Relaxed structures: ZrPtSe4

A uniaxial stress strained ZrPtSe4 along [11-20]. Positive strain is tensile. The atoms and the rest of the lattice relaxed, so that the only stress is the imposed one.

ZrPtSe4 (P-3m1), -1% uniaxial strain along [11-20], relaxed in PBE+D3(BJ) (VASP):
{"group": "C2/m", "cell": {"a": 6.478, "b": 3.692, "c": 11.11, "beta": 90.35}, "sites": [["Pt", "2c", 0, 0, 0.5], ["Se", "4i", 0.1664, 0.5, 0.8544], ["Se", "4i", 0.1669, 0.5, 0.3824], ["Zr", "2a", 0, 0, 0]]}

ZrPtSe4 (P-3m1), -2% uniaxial strain along [11-20], relaxed in PBE+D3(BJ) (VASP):
{"group": "C2/m", "cell": {"a": 6.495, "b": 3.654, "c": 11.138, "beta": 90.68}, "sites": [["Pt", "2c", 0, 0, 0.5], ["Se", "4i", 0.1662, 0.5, 0.8542], ["Se", "4i", 0.1672, 0.5, 0.382], ["Zr", "2a", 0, 0, 0]]}

ZrPtSe4 (P-3m1), -3% uniaxial strain along [11-20], relaxed in PBE+D3(BJ) (VASP):
{"group": "C2/m", "cell": {"a": 6.513, "b": 3.617, "c": 11.165, "beta": 91.02}, "sites": [["Pt", "2c", 0, 0, 0.5], ["Se", "4i", 0.166, 0.5, 0.854], ["Se", "4i", 0.1675, 0.5, 0.3815], ["Zr", "2a", 0, 0, 0]]}

ZrPtSe4 (P-3m1), -3% uniaxial strain along [11-20], other dimensions held, relaxed in PBE+D3(BJ) (VASP):
{"group": "C2/m", "cell": {"a": 6.459, "b": 3.617, "c": 11.09, "beta": 90.0}, "sites": [["Pt", "2c", 0, 0, 0.5], ["Se", "4i", 0.1692, 0.5, 0.1474], ["Se", "4i", 0.1701, 0.5, 0.6198], ["Zr", "2a", 0, 0, 0]]}
